Relaxed structures: Si3N4

One point defect at a time was put into Si3N4: N vacancy (site 2 of 4); Si vacancy (site 1 of 2); N interstitial. The perfect cell has 28 atoms. Its lattice was held, and the atoms relaxed.

A neutral N interstitial in Si3N4 (P31c), 28-atom cell, spin-polarized, relaxed in PBE (VASP):
29
Lattice="0 0 5.66 7.8092 0 0 -3.9046 6.763 0" pbc="T T T"
N -0.73 4.555 0.083
N 0.405 4.653 0.799
Si -1.866 3.72 1.059
Si 0.284 6.359 1.147
Si 1.516 3.393 1.238
N 2.505 0.022 1.376
N -1.223 2.13 1.352
N 2.76 4.59 1.479
N -2.202 4.419 2.646
N 1.159 2.607 2.732
N 1.065 6.534 2.688
Si -0.329 1.708 2.786
Si 2.571 5.652 2.83
Si -2.255 6.179 2.771
N -3.9 6.762 2.803
N 3.852 2.273 3.53
Si 4.099 0.608 3.941
Si 5.212 3.277 3.927
Si 2.301 2.915 4.005
N 2.449 0.067 4.154
N 6.524 2.132 4.156
N 2.552 4.64 4.225
N 4.914 0.432 5.485
N 4.744 3.891 5.497
Si 1.65 0.553 5.62
Si 6.5 1.144 5.589
N 1.726 2.309 5.555
Si 3.486 5.036 5.636
N 3.897 6.741 5.624
